Relaxed structures: Yb4Rh7Ge6

One point defect at a time was put into Yb4Rh7Ge6: Ge vacancy; Rh vacancy (4-fold site); Yb vacancy. The perfect cell has 34 atoms. Its lattice was held, and the atoms relaxed.

Yb4Rh7Ge6 (Im-3m), spin-polarized, relaxed in PBEsol (our DFT code):
{"group": "Im-3m", "cell": {"a": 8.257}, "sites": [["Ge", "12e", 0, 0, 0.3201], ["Rh", "2a", 0, 0, 0], ["Rh", "12d", 0, 0.25, 0.5], ["Yb", "8c", 0.25, 0.25, 0.25]]}

Yb4Rh7Ge6 (Im-3m), spin-polarized, relaxed in r2SCAN (VASP) (doubtful):
{"group": "Im-3m", "cell": {"a": 8.249}, "sites": [["Ge", "12e", 0, 0, 0.322], ["Rh", "2a", 0, 0, 0], ["Rh", "12d", 0, 0.25, 0.5], ["Yb", "8c", 0.25, 0.25, 0.25]]}

A neutral Rh vacancy (4-fold site) in Yb4Rh7Ge6 (Im-3m), 34-atom cell, spin-polarized, relaxed in PBEsol (our DFT code):
{"group": "P-4m2", "cell": {"a": 8.257, "c": 8.257}, "sites": [["Ge", "2g", 0, 0.5, 0.5677], ["Ge", "2g", 0, 0.5, 0.9305], ["Ge", "4j", 0, 0.1763, 0.2433], ["Ge", "4k", 0.3197, 0.5, 0.2539], ["Rh", "1a", 0, 0, 0], ["Rh", "1b", 0.5, 0.5, 0], ["Rh", "1c", 0.5, 0.5, 0.5], ["Rh", "2g", 0, 0.5, 0.2469], ["Rh", "4j", 0, 0.2495, 0.7513], ["Rh", "4k", 0.2486, 0.5, 0.7468], ["Yb", "4h", 0.2537, 0.2537, 0], ["Yb", "4i", 0.2427, 0.2427, 0.5]]}

A neutral Rh vacancy (4-fold site) in Yb4Rh7Ge6 (Im-3m), 34-atom cell, spin-polarized, relaxed in r2SCAN (VASP) (doubtful):
{"group": "P-4m2", "cell": {"a": 8.249, "c": 8.249}, "sites": [["Ge", "2g", 0, 0.5, 0.5688], ["Ge", "2g", 0, 0.5, 0.9255], ["Ge", "4j", 0, 0.1745, 0.242], ["Ge", "4k", 0.3215, 0.5, 0.2514], ["Rh", "1a", 0, 0, 0], ["Rh", "1b", 0.5, 0.5, 0], ["Rh", "1c", 0.5, 0.5, 0.5], ["Rh", "2g", 0, 0.5, 0.2457], ["Rh", "4j", 0, 0.2483, 0.7477], ["Rh", "4k", 0.2491, 0.5, 0.7468], ["Yb", "4h", 0.2531, 0.2531, 0], ["Yb", "4i", 0.2468, 0.2468, 0.5]]}
